Mg2RhCuO6 (R3)

This crystal was modelled from Mg2IrCuO6 (R3) by replacing Ir by Rh.

The geometry is from r2SCAN (VASP, 520 eV cutoff) under symmetry constraints. Single-point runs followed with RPA@r2SCAN (VASP). Values from PBEsol (Quantum ESPRESSO) and the machine-learned potential PET-OMat-S follow a separate relaxation.

Computing times, on virtual CPUs of a shared Intel Xeon server
Method | k-points | One run
r2SCAN (VASP) | 8×8×8 | not given
r2SCAN (GPAW) | 8×8×8 | 11 min on 8 CPUs
PBEsol (Quantum ESPRESSO) | 8×8×8 | not given
SCAN (VASP) | 8×8×8 | not given
HSE06 (VASP) | 4×4×4 | not given
RPA@r2SCAN (VASP) | n/a | not given
PET-OMat-S | n/a | under 1 s on 1 CPU
One run is the wall time to compute the 10-atom cell from scratch, at fixed geometry with those k-points, plus any analysis of its bands, orbitals and charges, which differs between methods. The RPA's time for a cell covers about twenty starts of its program, on the primitive cell and several k-meshes, which count as one run.

The RPA's numerical error is about 5 meV per atom in a crystal with a clear gap and 15 in one without, or at times three times that, so it doesn't resolve smaller differences. The density of states is a broadened average over interpolated bands, and can be 20% or more from the value at the Fermi level itself.

data_Mg2RhCuO6
_symmetry_space_group_name_H-M 'R3'
_symmetry_Int_Tables_number 146
_cell_length_a 5.057
_cell_length_b 5.057
_cell_length_c 13.436
_cell_angle_alpha 90
_cell_angle_beta 90
_cell_angle_gamma 120
loop_
_atom_site_label
_atom_site_fract_x
_atom_site_fract_y
_atom_site_fract_z
O1 0.0257 0.6507 0.2722
O2 0.0205 0.3107 0.1064
Mg1 0 0 0.2128
Mg2 0 0 0.7126
Cu1 0 0 0.0056
Rh1 0 0 0.5073

At 0 K, PET-OMat-S finds no imaginary vibration in a supercell of 80 atoms.

Property | Method and value
Formation energy (eV/atom) | r2SCAN gives −1.573, PBEsol gives −1.426, RPA@r2SCAN gives −1.444
Volume per atom (Å³) | r2SCAN gives 9.92, PBEsol gives 9.94, PET-OMat-S gives 10.35
Bulk modulus (GPa) | PET-OMat-S gives 146
Density of states at E_F (states/eV per atom) | r2SCAN gives 0.55, PBEsol gives 0.63

It has no band gap in r2SCAN, and the states at the Fermi level are mainly O p and Rh d. PBEsol+DMFT in the program w2dynamics has no result, as it moved more charge than its fixed density allows.